Relaxed structures: RuO2

In RuO2, one O atom in 16 was replaced by H or Cl. All runs used one cell of 24 atoms, in which the atoms and the lattice relaxed.

H substituting for O in RuO2 (Pa-3), 1 in 16, relaxed in PBEsol:
{"group": "R3", "cell": {"a": 6.791, "c": 16.704}, "sites": [["H", "3a", 0, 0, 0.6742], ["O", "3a", 0, 0, 0.1768], ["O", "3a", 0, 0, 0.3245], ["O", "3a", 0, 0, 0.8221], ["O", "9b", 0.031, 0.2644, 0.4415], ["O", "9b", 0.0326, 0.2648, 0.9411], ["O", "9b", 0.1001, 0.6992, 0.226], ["O", "9b", 0.1013, 0.7024, 0.725], ["Ru", "3a", 0, 0, 0.5009], ["Ru", "3a", 0, 0, 0.9997], ["Ru", "9b", 0.0014, 0.499, 0.0002], ["Ru", "9b", 0.1663, 0.8329, 0.8334]]}

Cl substituting for O in RuO2 (Pa-3), 1 in 16, relaxed in PBEsol:
{"group": "R3", "cell": {"a": 6.97, "c": 16.592}, "sites": [["Cl", "3a", 0, 0, 0.6805], ["O", "3a", 0, 0, 0.1744], ["O", "3a", 0, 0, 0.3211], ["O", "3a", 0, 0, 0.8273], ["O", "9b", 0.0306, 0.2617, 0.4424], ["O", "9b", 0.0366, 0.2681, 0.9414], ["O", "9b", 0.0965, 0.7019, 0.2239], ["O", "9b", 0.0996, 0.6932, 0.7252], ["Ru", "3a", 0, 0, 0.5007], ["Ru", "3a", 0, 0, 0.9997], ["Ru", "9b", 0.0208, 0.5098, 0.9994], ["Ru", "9b", 0.1676, 0.336, 0.8331]]}
